Relaxed structures from a DFT study of interstitial C in Si3N4 (P31c)

They can include metastable forms and reference structures, such as a clean host or a free molecule. Learned potentials proposed many of the starting structures, and made any amorphous part.

A periodic cell (CN96Si72), relaxed in r2SCAN:
169
Lattice="0 13.4278 0 11.6288 6.7139 0 -3.8763 6.7139 -11.2395" pbc="T T T"
Si -1.353 16.858 -11.235
Si 1.556 17.271 -11.238
Si 2.349 23.38 -11.194
Si 5.624 23.833 -11.181
N -2.672 8.843 -11.023
N 1.165 11.206 -10.987
N -2.444 13.392 -11.028
N 5.318 13.454 -11.025
N 1.135 15.603 -11.015
N -2.626 18.027 -11.019
N 5.115 18.019 -11.026
N 1.414 20.089 -11.022
N 5.205 22.157 -10.952
N 2.855 13.12 -9.782
N -1.704 11.103 -9.702
N -1.187 16.035 -9.7
N 6.588 16.041 -9.713
N 2.182 17.82 -9.705
N -1.038 19.838 -9.705
N 6.735 19.806 -9.702
N 2.677 22.651 -9.665
N 6.097 24.531 -9.678
Si 1.322 12.274 -9.628
Si -1.628 12.835 -9.598
Si 6.113 12.85 -9.611
N 0.006 13.409 -9.602
N 7.745 13.421 -9.598
Si 0.288 15.122 -9.594
Si 8.06 15.122 -9.6
Si -2.566 19.016 -9.594
Si 5.197 18.997 -9.598
Si 2.237 19.55 -9.59
N 3.874 20.107 -9.584
Si 4.2 21.797 -9.58
N 3.864 15.65 -8.764
N -0.019 8.945 -8.729
N 7.74 22.361 -8.728
Si 3.641 13.961 -8.457
Si -0.234 7.256 -8.423
Si 1.552 9.581 -8.399
Si -1.37 9.982 -8.422
Si -2.321 16.311 -8.423
Si 5.437 16.306 -8.44
Si 2.517 16.688 -8.437
Si 7.528 20.67 -8.423
Si 6.403 23.399 -8.397
N -2.648 8.824 -8.206
N 1.226 11.284 -8.214
N -2.455 13.44 -8.214
N 5.282 13.433 -8.225
N 1.235 15.533 -8.22
N -2.68 18 -8.212
N 5.079 17.99 -8.212
N 1.409 20.151 -8.207
N 5.112 22.252 -8.197
N -1.043 7.014 -6.893
N 2.168 9.013 -6.879
N -1.168 10.807 -6.893
N 6.587 10.802 -6.884
N 2.835 13.713 -6.927
N -1.699 15.734 -6.896
N 6.053 15.736 -6.906
N 2.716 17.509 -6.905
N 6.718 20.432 -6.889
Si 2.238 7.28 -6.784
Si 0.31 11.723 -6.799
Si 8.058 11.725 -6.786
N -0.008 13.422 -6.792
N 7.74 13.425 -6.786
Si -1.637 14 -6.788
Si 6.109 14.001 -6.802
Si 1.31 14.541 -6.798
Si 9.057 14.55 -6.78
Si 4.186 18.43 -6.789
N 3.869 20.132 -6.785
Si 5.187 21.251 -6.782
N -0.004 17.9 -5.951
N 3.86 11.181 -5.942
N 7.745 17.898 -5.912
Si -0.229 6.156 -5.623
Si 2.507 10.149 -5.62
Si 5.431 10.532 -5.624
Si 3.638 12.868 -5.638
Si -1.355 16.87 -5.63
Si 6.393 16.859 -5.622
Si 1.566 17.245 -5.632
Si 9.321 17.251 -5.607
Si 7.52 19.585 -5.601
N 1.413 6.683 -5.403
N 5.072 8.844 -5.409
N 1.229 11.306 -5.409
N 8.999 11.321 -5.406
N 5.278 13.408 -5.422
N 1.206 15.556 -5.415
N 8.955 15.561 -5.387
N 5.126 18.032 -5.405
N 9.167 20.11 -5.406
N -1.149 2.633 -4.099
N -1.03 6.404 -4.09
N 2.687 9.323 -4.099
N 6.053 11.13 -4.113
N 2.831 13.115 -4.108
N 6.577 16.041 -4.083
N 2.173 17.824 -4.1
N 9.931 17.829 -4.067
N 6.716 19.85 -4.06
Si 2.244 6.127 -3.985
N 3.869 6.72 -3.98
Si 4.164 8.425 -3.997
Si 1.305 12.3 -3.992
Si 9.063 12.312 -3.981
Si 6.11 12.851 -4.006
N -0.005 13.426 -3.982
N 7.742 13.433 -3.978
Si 0.312 15.129 -3.987
Si 8.054 15.132 -3.962
Si 5.183 19.024 -3.974
Si 9.992 19.57 -3.979
N 7.755 9.03 -3.251
N 3.835 15.644 -3.17
N -0.007 8.935 -3.128
Si -0.212 7.246 -2.814
Si 7.538 7.37 -2.849
Si 1.563 9.593 -2.812
Si 9.324 9.627 -2.838
Si 6.385 10.013 -2.836
Si 3.634 13.961 -2.828
Si 5.394 16.296 -2.839
Si 2.511 16.702 -2.821
Si 10.28 16.687 -2.805
N 1.432 6.725 -2.594
N 5.054 8.913 -2.626
N 1.221 11.287 -2.605
N 8.966 11.311 -2.591
N 5.267 13.403 -2.619
N 1.231 15.543 -2.595
N 8.982 15.543 -2.561
N 5.015 17.978 -2.626
N 9.182 20.246 -2.627
N 2.706 4.093 -1.286
N 6.783 7.498 -1.278
N 2.185 9.018 -1.278
N 9.929 9.046 -1.295
N 6.582 10.809 -1.286
N 2.842 13.734 -1.284
N 10.606 13.705 -1.289
N 5.915 15.654 -1.303
N 10.538 17.477 -1.268
Si 4.194 4.999 -1.169
N 3.911 6.719 -1.171
Si 2.26 7.28 -1.172
Si 10.016 7.314 -1.191
Si 5.148 7.949 -1.197
Si 0.346 11.728 -1.178
Si 8.059 11.717 -1.171
N 0.005 13.423 -1.178
N 7.734 13.417 -1.167
Si 6.086 13.941 -1.196
Si 9.075 14.509 -1.156
Si 1.315 14.552 -1.174
N 7.375 5.127 -1.082
C 7.768 17.551 -0.397
N -0.001 4.465 -0.316
N 3.858 11.196 -0.313
Si 7.512 6.492 -0.114
Si 1.57 3.816 -0.002
Si 10.273 10.153 -0.006
Si 3.637 12.876 0.001
Si 11.415 12.863 -0.003

A periodic cell (CN96Si72, charge -2), relaxed in r2SCAN:
169
Lattice="0 13.4278 0 11.6288 6.7139 0 -3.8763 6.7139 -11.2395" pbc="T T T"
Si -2.315 10.522 -11.226
Si 6.391 16.871 -11.228
Si 1.573 17.24 -11.223
Si 7.517 19.586 -11.233
N -2.683 8.834 -11.016
N 1.247 11.298 -11.031
N -2.47 13.411 -11.002
N 5.292 13.398 -11.03
N 1.196 15.55 -11.04
N -2.63 18.024 -11.025
N 5.124 18.04 -11.018
N 1.426 20.09 -11.049
N 5.081 22.276 -11.041
N 2.719 9.341 -9.726
N -1.715 11.108 -9.696
N 2.846 13.078 -9.72
N -1.158 16.038 -9.711
N 6.59 16.068 -9.694
N 2.187 17.804 -9.685
N -1.025 19.837 -9.714
N 6.721 19.83 -9.694
N 6.086 24.547 -9.743
Si 1.307 12.289 -9.609
Si -1.639 12.837 -9.597
Si 6.125 12.848 -9.608
N -0.013 13.403 -9.62
N 7.752 13.432 -9.594
Si 0.306 15.099 -9.618
Si 8.047 15.14 -9.589
Si -2.556 19.024 -9.6
Si 5.174 19.011 -9.555
Si 2.251 19.551 -9.611
N 3.873 20.15 -9.643
Si 4.194 21.845 -9.604
N 3.914 15.583 -8.937
N 7.772 22.387 -8.776
N -0.021 8.97 -8.745
Si 3.663 13.95 -8.461
Si 2.58 16.583 -8.461
Si 6.43 23.433 -8.461
Si -0.219 7.278 -8.434
Si 1.569 9.603 -8.444
Si -1.367 9.993 -8.42
Si -2.294 16.318 -8.428
Si 5.393 16.347 -8.438
Si 7.55 20.701 -8.441
N 1.253 15.471 -8.265
N 1.434 20.25 -8.289
N 5.158 22.297 -8.251
N -2.651 8.841 -8.207
N 1.187 11.291 -8.225
N -2.443 13.447 -8.214
N 5.299 13.405 -8.213
N -2.669 18.007 -8.217
N 4.993 18.013 -8.19
N -1.069 7.005 -6.927
N 2.224 9.066 -6.945
N -1.173 10.815 -6.892
N 6.598 10.812 -6.913
N 2.856 13.73 -6.917
N -1.716 15.729 -6.891
N 6.024 15.74 -6.916
N 2.934 16.977 -6.869
N 3.996 20.244 -6.914
N 6.79 20.504 -6.894
Si 2.332 7.294 -6.848
Si 0.309 11.73 -6.795
Si 8.066 11.731 -6.788
N 0.006 13.427 -6.789
N 7.735 13.431 -6.787
Si -1.623 13.999 -6.786
Si 6.104 14.011 -6.8
Si 9.053 14.549 -6.797
Si 1.327 14.576 -6.78
Si 5.259 21.312 -6.82
Si 3.922 18.473 -6.677
N 2.243 18.929 -6.072
N 3.882 11.2 -5.93
N -0.049 17.87 -5.943
N 7.724 17.901 -5.943
Si 1.638 17.331 -5.678
Si -0.258 6.134 -5.64
Si 2.531 10.152 -5.647
Si 5.453 10.547 -5.627
Si 3.65 12.885 -5.631
Si -1.362 16.853 -5.608
Si 6.331 16.894 -5.648
Si 9.298 17.253 -5.627
Si 7.53 19.592 -5.628
C 1.472 6.681 -5.406
N 5.114 8.866 -5.406
N 1.247 11.311 -5.414
N 8.967 11.3 -5.392
N 5.292 13.41 -5.406
N 1.159 15.573 -5.406
N 8.948 15.563 -5.411
N 5.082 18.055 -5.397
N 9.182 20.097 -5.404
N -1.185 2.599 -4.073
N -1.06 6.411 -4.09
N 2.728 9.342 -4.101
N 6.065 11.119 -4.088
N 2.844 13.116 -4.092
N 6.569 16.053 -4.109
N 9.927 17.814 -4.091
N 6.735 19.83 -4.089
Si 4.191 8.4 -4.003
Si 1.312 12.299 -3.988
Si 9.051 12.303 -3.976
Si 6.112 12.851 -3.986
N -0.006 13.414 -3.969
N 7.737 13.432 -3.98
Si 0.309 15.13 -3.991
Si 8.044 15.135 -3.993
N 2.102 17.764 -3.964
Si 5.195 19.015 -3.98
Si 9.999 19.55 -3.978
Si 2.266 6.073 -3.929
N 3.898 6.708 -3.937
N 0.006 8.928 -3.133
N 7.743 8.95 -3.114
N 3.861 15.65 -3.09
Si -0.21 7.232 -2.815
Si 7.529 7.26 -2.816
Si 1.58 9.587 -2.824
Si 9.315 9.601 -2.801
Si 6.391 9.987 -2.809
Si 3.643 13.967 -2.808
Si 5.432 16.315 -2.82
Si 2.49 16.665 -2.766
Si 10.28 16.678 -2.828
N 5.113 8.828 -2.603
N 1.206 11.277 -2.603
N 8.947 11.288 -2.588
N 5.287 13.439 -2.6
N 1.227 15.49 -2.573
N 8.988 15.536 -2.607
N 5.091 18 -2.583
N 9.172 20.159 -2.594
N 1.42 6.71 -2.541
N 6.718 7.012 -1.287
N 2.185 9.024 -1.278
N 9.929 9.025 -1.267
N 6.588 10.801 -1.271
N 2.838 13.706 -1.274
N 10.594 13.728 -1.28
N 6.067 15.731 -1.293
N 10.473 17.501 -1.296
N 2.725 4.054 -1.233
Si 4.182 4.996 -1.168
N 3.867 6.701 -1.156
Si 9.992 7.29 -1.169
Si 5.181 7.826 -1.186
Si 0.312 11.708 -1.176
Si 8.062 11.723 -1.159
N -0.014 13.404 -1.155
N 7.747 13.423 -1.185
Si 6.119 13.997 -1.182
Si 1.304 14.521 -1.155
Si 9.063 14.543 -1.181
Si 2.235 7.285 -1.15
N -0.004 4.471 -0.312
N 3.876 11.176 -0.309
N 7.756 17.897 -0.341
Si 7.525 6.152 -0.013
Si 2.524 10.146 0
Si 3.658 12.862 -0.002
Si 6.405 16.86 -0.018
Si 9.325 17.244 -0.021

A periodic cell (CN96Si72, charge -1, atomic moments summing to 0.5 μB), relaxed in r2SCAN:
169
Lattice="0 13.4278 0 11.6288 6.7139 0 -3.8763 6.7139 -11.2395" pbc="T T T"
Si -2.277 10.523 -11.231
Si -1.363 16.866 -11.238
Si 1.58 17.317 -11.201
N 1.249 11.48 -11.105
N 5.181 17.925 -11.052
N 1.397 20.043 -11.091
N -2.651 8.834 -11.01
N -2.437 13.395 -11.038
N 5.301 13.425 -11.016
N 1.213 15.599 -11.017
N -2.645 18.02 -11.015
N 5.215 22.248 -11.032
C 2.367 9.488 -9.781
N 2.804 21.63 -9.824
N -1.698 11.118 -9.69
N 2.855 13.113 -9.697
N 6.595 16.003 -9.722
N -1.169 16.054 -9.706
N 2.192 17.904 -9.699
N 6.815 19.743 -9.704
N -1.041 19.833 -9.709
Si 4.447 21.523 -9.658
N 6.052 24.54 -9.708
Si 1.299 12.34 -9.605
Si 6.114 12.846 -9.597
Si -1.625 12.86 -9.598
N 7.748 13.413 -9.587
N -0.01 13.467 -9.599
Si 8.069 15.108 -9.591
Si 0.316 15.16 -9.6
Si 5.351 18.805 -9.578
Si -2.563 19.012 -9.595
Si 2.347 19.826 -9.609
N 4.108 19.857 -9.554
N 7.755 22.364 -8.754
N 3.865 15.661 -8.74
N -0.106 8.936 -8.624
Si 2.518 16.751 -8.467
Si -0.237 7.226 -8.4
Si -1.424 9.999 -8.384
Si 3.643 13.981 -8.422
Si 5.46 16.235 -8.412
Si -2.311 16.316 -8.434
Si 7.546 20.671 -8.432
Si 6.4 23.4 -8.442
Si 1.406 9.697 -8.326
N -2.701 8.841 -8.177
N 1.094 11.381 -8.183
N 5.291 13.447 -8.209
N -2.439 13.458 -8.204
N 1.246 15.566 -8.213
N -2.683 17.997 -8.212
N 1.37 20.094 -8.159
N 5.154 22.214 -8.245
N 5.2 17.905 -8.143
N -1.075 6.984 -6.884
N 2.127 9.049 -6.868
N -1.208 10.847 -6.868
N 6.579 10.794 -6.903
N 2.836 13.738 -6.89
N 6.071 15.694 -6.874
N -1.708 15.758 -6.894
N 2.732 17.52 -6.903
N 6.723 20.436 -6.903
Si 2.221 7.302 -6.803
Si 8.057 11.709 -6.784
N 7.738 13.404 -6.773
N -0.019 13.481 -6.75
Si -1.645 14.033 -6.775
Si 6.113 13.974 -6.772
Si 9.042 14.538 -6.773
Si 1.316 14.579 -6.788
Si 4.202 18.434 -6.812
N 3.864 20.142 -6.798
Si 5.186 21.255 -6.8
Si 0.254 11.785 -6.749
N 3.856 11.192 -5.926
N 0.004 17.902 -5.93
N 7.736 17.902 -5.921
Si -0.227 6.159 -5.623
Si 2.497 10.166 -5.609
Si 5.433 10.541 -5.621
Si 3.639 12.878 -5.613
Si -1.351 16.877 -5.621
Si 6.386 16.862 -5.63
Si 9.298 17.249 -5.597
Si 1.585 17.263 -5.63
Si 7.522 19.589 -5.617
N 1.41 6.705 -5.397
N 5.07 8.852 -5.419
N 1.222 11.338 -5.392
N 8.99 11.307 -5.397
N 5.286 13.387 -5.393
N 1.218 15.577 -5.393
N 8.951 15.558 -5.391
N 5.114 18.03 -5.407
N 9.162 20.125 -5.396
N -1.162 2.621 -4.097
N -1.033 6.4 -4.089
N 2.71 9.348 -4.078
N 6.058 11.116 -4.089
N 2.844 13.127 -4.077
N 6.583 16.05 -4.096
N 2.185 17.837 -4.088
N 9.925 17.83 -4.076
N 6.714 19.849 -4.09
Si 2.242 6.145 -3.99
N 3.87 6.728 -3.991
Si 4.184 8.428 -3.984
Si 1.31 12.32 -3.964
Si 9.063 12.302 -3.973
Si 6.114 12.85 -3.963
N -0.011 13.437 -3.962
N 7.747 13.426 -3.969
Si 0.313 15.139 -3.976
Si 8.052 15.128 -3.971
Si 5.183 19.032 -3.998
Si 9.988 19.565 -3.974
N -0.01 8.95 -3.126
N 7.752 8.959 -3.127
N 3.859 15.67 -3.133
Si -0.219 7.256 -2.822
Si 7.521 7.275 -2.809
Si 1.559 9.611 -2.809
Si 9.325 9.604 -2.82
Si 6.404 10.002 -2.801
Si 3.662 13.981 -2.801
Si 5.428 16.326 -2.835
Si 2.517 16.709 -2.812
Si 10.272 16.702 -2.805
N 1.423 6.741 -2.602
N 5.122 8.846 -2.603
N 1.199 11.295 -2.591
N 8.96 11.288 -2.589
N 5.312 13.482 -2.591
N 1.238 15.55 -2.585
N 8.998 15.535 -2.593
N 5.064 18.021 -2.62
N 9.158 20.153 -2.592
N 2.723 4.106 -1.281
N 6.721 7.052 -1.273
N 2.152 9.038 -1.274
N 9.973 8.993 -1.318
N 6.595 10.818 -1.272
N 2.84 13.726 -1.282
N 10.616 13.693 -1.293
N 6.068 15.784 -1.32
N 10.47 17.526 -1.28
Si 4.163 5.078 -1.217
N 3.86 6.772 -1.207
Si 2.235 7.314 -1.181
Si 9.999 7.272 -1.177
Si 5.19 7.878 -1.164
Si 0.31 11.721 -1.163
N 0.001 13.42 -1.161
Si 1.318 14.543 -1.168
Si 9.097 14.53 -1.184
Si 8.079 11.716 -1.141
N 7.769 13.426 -1.147
Si 6.133 14.047 -1.135
N 7.787 17.942 -0.385
N 0.032 4.437 -0.339
N 3.852 11.171 -0.327
Si 6.367 17.005 -0.114
Si 7.533 6.185 -0.005
Si 10.326 10.088 -0.037
Si 11.441 12.837 -0.025
Si 3.647 12.852 -0.006
Si 9.327 17.235 0

A periodic cell (CN96Si72, charge +1, atomic moments summing to 0.7 μB), relaxed in r2SCAN:
169
Lattice="0 13.4278 0 11.6288 6.7139 0 -3.8763 6.7139 -11.2395" pbc="T T T"
Si -1.355 16.868 -11.237
Si 2.316 23.389 -11.181
Si 5.688 23.77 -11.175
N -2.67 8.849 -11.023
N 1.218 11.275 -11.02
N -2.452 13.403 -11.027
N 5.306 13.485 -11.024
N 1.147 15.604 -11.017
N -2.631 18.035 -11.021
N 5.118 18.023 -11.026
N 1.415 20.104 -11.023
N 5.215 22.134 -10.953
N 2.86 13.129 -9.758
N 2.697 9.261 -9.673
N -1.69 11.114 -9.71
N -1.187 16.047 -9.703
N 6.588 16.048 -9.716
N 2.18 17.826 -9.707
N -1.04 19.848 -9.707
N 6.73 19.816 -9.706
N 6.063 24.533 -9.691
Si 1.314 12.3 -9.615
Si -1.631 12.848 -9.6
Si 6.113 12.861 -9.61
N 0.004 13.427 -9.605
N 7.742 13.427 -9.603
Si 0.288 15.139 -9.593
Si 8.061 15.132 -9.6
Si -2.565 19.024 -9.595
Si 5.196 19.003 -9.598
Si 2.235 19.553 -9.59
N 3.87 20.113 -9.586
Si 4.207 21.793 -9.573
N 3.871 15.661 -8.758
N -0.009 8.958 -8.741
N 7.733 22.377 -8.738
Si -0.232 7.268 -8.428
Si 1.556 9.594 -8.392
Si -1.366 9.991 -8.428
Si 3.651 13.98 -8.427
Si -2.323 16.32 -8.427
Si 5.446 16.319 -8.436
Si 2.52 16.7 -8.434
Si 7.526 20.681 -8.429
Si 6.395 23.406 -8.387
N -2.642 8.832 -8.21
N 1.226 11.297 -8.22
N 5.288 13.439 -8.221
N -2.455 13.454 -8.218
N 1.24 15.541 -8.221
N -2.688 18.008 -8.214
N 5.082 18 -8.21
N 1.412 20.167 -8.212
N 5.104 22.261 -8.192
N -1.037 7.026 -6.898
N 2.176 9.024 -6.882
N -1.164 10.814 -6.898
N 6.584 10.82 -6.887
N 2.833 13.725 -6.916
N -1.703 15.746 -6.899
N 6.056 15.745 -6.902
N 2.716 17.517 -6.903
N 6.717 20.446 -6.895
Si 2.238 7.288 -6.785
Si 0.308 11.736 -6.798
Si 8.06 11.737 -6.785
N -0.009 13.433 -6.794
N 7.744 13.437 -6.787
Si -1.638 14.013 -6.791
Si 6.115 14.012 -6.796
Si 1.306 14.554 -6.795
Si 9.062 14.558 -6.782
Si 4.186 18.438 -6.789
N 3.869 20.139 -6.784
Si 5.185 21.258 -6.776
N 3.861 11.193 -5.941
N -0.003 17.908 -5.95
N 7.748 17.906 -5.919
Si -0.227 6.164 -5.628
Si 2.509 10.163 -5.621
Si 5.432 10.546 -5.623
Si 3.643 12.879 -5.631
Si -1.355 16.878 -5.63
Si 6.396 16.871 -5.621
Si 1.566 17.254 -5.629
Si 9.323 17.261 -5.613
Si 7.524 19.594 -5.616
N 1.416 6.69 -5.404
N 5.074 8.857 -5.408
N 1.232 11.321 -5.413
N 8.996 11.326 -5.407
N 5.282 13.42 -5.418
N 1.206 15.565 -5.411
N 8.959 15.572 -5.391
N 5.121 18.036 -5.401
N 9.168 20.12 -5.409
N -1.155 2.636 -4.1
N -1.032 6.411 -4.098
N 2.686 9.331 -4.104
N 6.054 11.141 -4.111
N 2.832 13.131 -4.106
N 6.583 16.051 -4.081
N 2.18 17.832 -4.097
N 9.93 17.835 -4.068
N 6.717 19.862 -4.077
Si 2.245 6.136 -3.986
N 3.873 6.725 -3.977
Si 4.162 8.433 -4
Si 1.307 12.312 -3.993
Si 9.062 12.319 -3.985
Si 6.112 12.862 -4.003
N -0.009 13.434 -3.98
N 7.743 13.441 -3.977
Si 0.308 15.137 -3.987
Si 8.059 15.138 -3.969
Si 5.189 19.034 -3.98
Si 9.99 19.576 -3.983
N 7.747 9.029 -3.217
N 3.848 15.665 -3.153
N -0.004 8.939 -3.135
Si 7.532 7.367 -2.863
Si -0.212 7.249 -2.825
Si 1.564 9.604 -2.818
Si 9.323 9.637 -2.839
Si 6.38 10.027 -2.835
Si 3.637 13.976 -2.827
Si 5.408 16.314 -2.838
Si 2.507 16.707 -2.821
Si 10.285 16.686 -2.819
N 1.429 6.733 -2.598
N 5.057 8.916 -2.627
N 1.216 11.296 -2.608
N 8.963 11.317 -2.593
N 5.272 13.424 -2.616
N 1.232 15.549 -2.595
N 8.98 15.552 -2.56
N 5.078 18.009 -2.597
N 9.17 20.234 -2.619
N 2.713 4.1 -1.286
N 6.73 7.393 -1.294
N 2.179 9.031 -1.281
N 9.932 9.053 -1.3
N 6.58 10.814 -1.284
N 2.843 13.742 -1.285
N 10.61 13.704 -1.298
N 5.957 15.675 -1.294
N 10.537 17.475 -1.269
Si 4.18 5.024 -1.183
N 3.888 6.733 -1.174
Si 2.241 7.295 -1.172
Si 10.019 7.329 -1.201
Si 5.119 7.955 -1.202
Si 0.349 11.738 -1.181
Si 8.06 11.716 -1.17
N 0 13.43 -1.177
N 7.737 13.418 -1.168
Si 6.095 13.944 -1.194
Si 9.082 14.497 -1.173
Si 1.316 14.56 -1.174
N 7.606 18.535 -1.096
C 7.801 17.526 -0.412
N 0.003 4.472 -0.316
N 3.858 11.204 -0.315
Si 7.506 6.562 -0.052
Si 1.572 3.823 -0.003
Si 10.277 10.16 -0.008
Si 5.431 10.564 0.001
Si 3.637 12.884 0
Si 11.412 12.868 -0.004

A periodic cell (CN96Si72, charge +3, atomic moments summing to 0.6 μB), relaxed in r2SCAN:
169
Lattice="0 13.4278 0 11.6288 6.7139 0 -3.8763 6.7139 -11.2395" pbc="T T T"
Si -2.299 10.532 -11.235
Si 6.402 16.869 -11.236
Si 7.534 19.568 -11.19
Si 5.434 23.961 -11.188
N -2.662 8.844 -11.006
N 1.247 11.315 -11.031
N -2.459 13.404 -11.023
N 5.303 13.398 -11.024
N 1.197 15.559 -11.036
N -2.639 18.023 -11.037
N 5.132 18.039 -11.03
N 1.409 20.101 -11.03
N 5.092 22.274 -10.972
N 2.711 9.327 -9.715
N -1.696 11.115 -9.7
N 2.852 13.121 -9.716
N -1.175 16.034 -9.731
N 6.592 16.049 -9.705
N 2.182 17.816 -9.722
N -1.029 19.823 -9.736
N 6.721 19.829 -9.689
N 6.069 24.545 -9.687
Si 1.322 12.31 -9.611
Si -1.623 12.849 -9.596
Si 6.123 12.853 -9.593
N 0.002 13.427 -9.603
N 7.758 13.431 -9.578
Si 0.311 15.128 -9.607
Si 8.057 15.135 -9.59
Si -2.561 19.017 -9.61
Si 5.187 19.015 -9.591
Si 2.248 19.544 -9.614
N 3.872 20.136 -9.594
Si 4.178 21.838 -9.564
N -0.011 8.953 -8.752
N 3.872 15.66 -8.741
N 7.749 22.372 -8.732
Si -0.196 7.261 -8.499
Si 1.566 9.609 -8.452
Si -1.347 9.999 -8.429
Si 3.652 13.972 -8.437
Si -2.308 16.311 -8.439
Si 5.439 16.312 -8.438
Si 2.52 16.695 -8.44
Si 7.535 20.685 -8.419
Si 6.402 23.407 -8.421
N -2.652 8.858 -8.166
N 1.208 11.292 -8.228
N -2.449 13.446 -8.214
N 5.3 13.45 -8.21
N 1.234 15.547 -8.217
N -2.662 18.006 -8.221
N 5.081 17.996 -8.214
N 1.426 20.153 -8.226
N 5.125 22.25 -8.192
N -1.015 6.982 -6.961
N 2.184 9.027 -6.923
N -1.133 10.805 -6.887
N 6.604 10.814 -6.894
N 2.842 13.726 -6.907
Si 9.103 14.493 -6.852
N -1.691 15.743 -6.899
N 6.067 15.736 -6.901
N 2.71 17.522 -6.903
N 6.732 20.409 -6.891
Si 2.269 7.3 -6.821
Si 0.337 11.742 -6.808
Si 8.066 11.725 -6.807
N 0.002 13.431 -6.788
Si -1.626 14.005 -6.798
Si 6.107 14.007 -6.787
Si 1.318 14.552 -6.799
Si 4.185 18.438 -6.799
N 3.885 20.139 -6.787
Si 5.21 21.248 -6.78
N 7.761 13.446 -6.749
N 3.884 11.187 -5.939
N 7.784 17.818 -5.908
N 0.004 17.89 -5.872
Si -0.15 6.136 -5.747
Si 2.532 10.16 -5.668
Si 5.455 10.534 -5.628
Si 3.645 12.875 -5.632
Si -1.357 16.847 -5.614
Si 6.367 16.862 -5.637
Si 1.6 17.224 -5.613
Si 9.392 17.324 -5.6
Si 7.538 19.55 -5.621
N 1.438 6.696 -5.427
N 5.098 8.846 -5.403
N 1.244 11.301 -5.416
N 9.018 11.341 -5.414
N 5.286 13.41 -5.405
N 1.214 15.554 -5.401
N 5.128 18.035 -5.412
N 9.183 20.078 -5.421
N 9.325 15.456 -5.186
C -1.065 8.213 -4.548
N -1.09 6.732 -4.222
N -1.163 2.607 -4.09
N 2.705 9.303 -4.137
N 6.07 11.115 -4.095
N 2.841 13.104 -4.091
N 6.58 16.048 -4.108
N 2.192 17.825 -4.086
N 6.739 19.817 -4.091
Si 2.263 6.12 -4.008
N 3.877 6.709 -3.978
Si 4.209 8.4 -3.993
Si 1.306 12.309 -4.009
Si 8.961 12.305 -4.011
Si 6.068 12.841 -3.976
N 0.001 13.432 -3.979
N 7.708 13.45 -3.968
Si 0.322 15.131 -3.975
N 9.927 17.861 -4.048
Si 5.201 19.015 -3.977
Si 9.998 19.609 -3.969
Si 7.98 15.13 -3.852
N -0.319 8.842 -3.418
N 7.754 8.967 -3.131
N 3.865 15.661 -3.132
Si 1.64 9.64 -2.871
Si 7.53 7.273 -2.816
Si 9.331 9.605 -2.813
Si 6.393 9.985 -2.817
Si 3.635 13.975 -2.816
Si 5.423 16.317 -2.804
Si 2.521 16.698 -2.801
Si -0.209 7.183 -2.689
Si 10.116 16.781 -2.74
N 1.406 6.722 -2.611
N 5.11 8.831 -2.598
N 1.132 11.246 -2.64
N 9.013 11.332 -2.615
N 5.28 13.448 -2.59
N 1.238 15.545 -2.583
N 5.079 18.003 -2.598
N 9.174 20.181 -2.589
N 8.887 15.589 -2.494
N 2.711 4.1 -1.277
N 6.724 7.017 -1.288
N 2.072 9.012 -1.325
N 9.939 9.039 -1.278
N 6.602 10.809 -1.293
N 2.829 13.715 -1.292
N 6.056 15.737 -1.285
Si 4.187 5.011 -1.169
N 3.867 6.718 -1.179
Si 2.243 7.272 -1.162
Si 9.994 7.305 -1.161
Si 5.196 7.832 -1.173
Si 0.306 11.725 -1.167
Si 8.069 11.727 -1.167
N -0.008 13.42 -1.17
N 7.739 13.423 -1.164
N 10.585 13.744 -1.238
Si 6.1 14.003 -1.164
Si 1.311 14.547 -1.161
N 10.479 17.479 -1.24
Si 9.026 14.556 -1.1
N 3.863 11.163 -0.353
N 0.003 4.473 -0.315
N 7.757 17.897 -0.316
Si 7.532 6.162 -0.006
Si 2.504 10.146 -0.014
Si 5.447 10.53 -0.016
Si 3.647 12.853 -0.029
Si 6.399 16.867 -0.006
